Relaxed structures: CdHg4STe4

Films of CdHg4STe4 with (100) faces were cut to different thicknesses. Each has the bulk's composition, and bare surfaces. Indices refer to the conventional cell of the ordered crystal (Imm2). The in-plane lattice was held at the bulk's, and all atoms relaxed.

CdHg4STe4 (Imm2), relaxed in r2SCAN (VASP):
{"group": "Imm2", "cell": {"a": 4.56, "b": 22.805, "c": 6.412}, "sites": [["Cd", "2b", 0, 0.5, 0.0447], ["Hg", "4d", 0, 0.0902, 0.9951], ["Hg", "4d", 0, 0.2974, 0.9838], ["S", "2a", 0, 0, 0.7454], ["Te", "4d", 0, 0.1946, 0.7459], ["Te", "4d", 0, 0.4048, 0.7551]]}

CdHg4STe4 (Imm2), relaxed in PBEsol (VASP):
{"group": "Imm2", "cell": {"a": 4.522, "b": 22.585, "c": 6.355}, "sites": [["Cd", "2b", 0, 0.5, 0.9557], ["Hg", "4d", 0, 0.0904, 0.0065], ["Hg", "4d", 0, 0.2983, 0.0148], ["S", "2a", 0, 0, 0.2544], ["Te", "4d", 0, 0.195, 0.2531], ["Te", "4d", 0, 0.4049, 0.2455]]}

The (100) surface of CdHg4STe4 (Imm2), 4.5 Å film, relaxed in r2SCAN (VASP):
20
Lattice="6.4123 0 0 0 22.8051 0 0 0 15.2609" pbc="T T F"
Te 4.559 2.309 6.015
Te 4.559 20.496 6.015
Te 4.612 6.989 6.236
Te 4.612 15.816 6.236
S 4.556 11.403 6.776
Cd 3.343 0 7.031
Hg 3.452 4.626 7.17
Hg 3.452 18.179 7.17
Hg 3.467 9.22 7.487
Hg 3.467 13.585 7.487
Hg 0.26 2.183 7.774
Hg 0.26 20.623 7.774
Hg 0.246 6.777 8.091
Hg 0.246 16.029 8.091
Cd 0.137 11.403 8.23
S 1.35 0 8.485
Te 1.406 4.413 9.025
Te 1.406 18.392 9.025
Te 1.353 9.093 9.246
Te 1.353 13.712 9.246

The (100) surface of CdHg4STe4 (Imm2), 4.5 Å film, relaxed in PBEsol (VASP):
20
Lattice="6.3545 0 0 0 22.5855 0 0 0 15.2609" pbc="T T F"
Te 4.521 2.29 6.006
Te 4.521 20.296 6.006
Te 4.571 6.928 6.252
Te 4.571 15.657 6.252
S 4.523 11.293 6.784
Cd 3.303 0 7.002
Hg 3.419 4.579 7.163
Hg 3.419 18.007 7.163
Hg 3.433 9.139 7.496
Hg 3.433 13.447 7.496
Hg 0.256 2.154 7.765
Hg 0.256 20.431 7.765
Hg 0.242 6.714 8.098
Hg 0.242 15.871 8.098
Cd 0.126 11.293 8.259
S 1.346 0 8.477
Te 1.394 4.365 9.009
Te 1.394 18.221 9.009
Te 1.344 9.003 9.255
Te 1.344 13.582 9.255

The (100) surface of CdHg4STe4 (Imm2), 6.8 Å film, relaxed in r2SCAN (VASP):
30
Lattice="6.4123 0 0 0 22.8051 0 0 0 17.5217" pbc="T T F"
Te 4.873 6.915 6.218
Te 4.873 15.89 6.218
Te 4.745 2.185 6.253
Te 4.745 20.62 6.253
S 4.795 11.403 6.556
Hg 3.518 4.61 6.941
Hg 3.518 18.195 6.941
Hg 3.587 9.251 6.986
Hg 3.587 13.554 6.986
Cd 3.19 0 7.055
S 1.354 0 8.761
Hg 6.017 2.101 8.761
Te 1.393 4.448 8.761
Hg 6.135 6.785 8.761
Te 1.419 9.139 8.761
Cd 6.089 11.403 8.761
Te 1.419 13.666 8.761
Hg 6.135 16.02 8.761
Te 1.393 18.357 8.761
Hg 6.017 20.704 8.761
Cd 3.19 0 10.467
Hg 3.587 9.251 10.536
Hg 3.587 13.554 10.536
Hg 3.518 4.61 10.581
Hg 3.518 18.195 10.581
S 4.795 11.403 10.965
Te 4.745 2.185 11.269
Te 4.873 6.915 11.304
Te 4.873 15.89 11.304
Te 4.745 20.62 11.269

The (100) surface of CdHg4STe4 (Imm2), 6.8 Å film, relaxed in PBEsol (VASP):
30
Lattice="6.3545 0 0 0 22.5855 0 0 0 17.5217" pbc="T T F"
Te 4.828 6.852 6.24
Te 4.828 15.734 6.24
Te 4.712 2.162 6.277
Te 4.712 20.423 6.277
S 4.747 11.293 6.56
Hg 3.487 4.56 6.96
Hg 3.542 9.163 7.006
Hg 3.542 13.422 7.006
Hg 3.487 18.026 6.96
Cd 3.176 0 7.086
S 1.331 0 8.761
Hg 6 2.084 8.761
Te 1.374 4.412 8.761
Hg 6.083 6.727 8.761
Te 1.388 9.059 8.761
Cd 6.002 11.293 8.761
Te 1.388 13.526 8.761
Hg 6.083 15.858 8.761
Te 1.374 18.174 8.761
Hg 6 20.501 8.761
Cd 3.176 0 10.436
Hg 3.542 9.163 10.515
Hg 3.542 13.422 10.515
Hg 3.487 4.56 10.562
Hg 3.487 18.026 10.562
S 4.747 11.293 10.962
Te 4.712 2.162 11.245
Te 4.712 20.423 11.245
Te 4.828 6.852 11.282
Te 4.828 15.734 11.282

The (100) surface of CdHg4STe4 (Imm2), 9.0 Å film, relaxed in r2SCAN (VASP):
40
Lattice="6.4123 0 0 0 22.8051 0 0 0 19.7826" pbc="T T F"
Te 4.702 2.208 6.136
Te 4.694 6.983 6.102
Te 4.694 15.822 6.102
Te 4.702 20.597 6.136
S 4.727 11.403 6.651
Hg 3.563 4.606 7.04
Hg 3.563 18.199 7.04
Cd 3.342 0 7.209
Hg 3.513 9.273 7.212
Hg 3.513 13.532 7.212
Hg 0.058 6.774 8.221
Hg 0.058 16.031 8.221
Hg 6.409 2.212 8.332
Hg 6.409 20.593 8.332
S 1.415 0 8.795
Cd 6.071 11.403 8.773
Te 1.533 4.506 8.94
Te 1.533 18.299 8.94
Te 1.416 9.156 9.007
Te 1.416 13.649 9.007
Te 4.622 2.247 10.775
Te 4.739 6.896 10.842
Te 4.739 15.909 10.842
Te 4.622 20.558 10.775
Cd 2.865 0 11.009
S 4.621 11.403 10.988
Hg 3.203 9.191 11.451
Hg 3.203 13.614 11.451
Hg 3.264 4.629 11.562
Hg 3.264 18.176 11.562
Hg 0.307 2.129 12.57
Cd 0.136 11.403 12.574
Hg 0.307 20.676 12.57
Hg 0.357 6.797 12.743
Hg 0.357 16.008 12.743
S 1.521 0 13.131
Te 1.495 9.194 13.646
Te 1.495 13.611 13.646
Te 1.488 4.419 13.681
Te 1.488 18.386 13.681

The (100) surface of CdHg4STe4 (Imm2), 9.0 Å film, relaxed in PBEsol (VASP):
40
Lattice="6.3545 0 0 0 22.5855 0 0 0 19.7826" pbc="T T F"
Te 4.685 2.179 6.174
Te 4.717 6.908 6.155
Te 4.717 15.677 6.155
Te 4.685 20.407 6.174
S 4.704 11.293 6.659
Hg 3.549 4.563 7.038
Hg 3.549 18.023 7.038
Cd 3.313 0 7.224
Hg 3.505 9.171 7.199
Hg 3.505 13.414 7.199
Hg 6.3 2.144 8.427
Hg 6.312 6.723 8.415
Hg 6.312 15.863 8.415
Hg 6.3 20.442 8.427
S 1.41 0 8.813
Cd 6.013 11.293 8.783
Te 1.509 4.449 8.902
Te 1.509 18.136 8.902
Te 1.419 9.082 8.985
Te 1.419 13.504 8.985
Te 4.596 2.211 10.797
Te 4.596 20.374 10.797
Te 4.686 6.844 10.88
Te 4.686 15.742 10.88
Cd 2.835 0 11
S 4.588 11.293 10.969
Hg 3.135 4.57 11.367
Hg 3.123 9.149 11.356
Hg 3.123 13.437 11.356
Hg 3.135 18.015 11.367
Hg 0.328 2.122 12.584
Cd 0.136 11.293 12.559
Hg 0.328 20.464 12.584
Hg 0.372 6.73 12.745
Hg 0.372 15.856 12.745
S 1.527 0 13.124
Te 1.539 4.384 13.628
Te 1.508 9.114 13.608
Te 1.508 13.471 13.608
Te 1.539 18.201 13.628
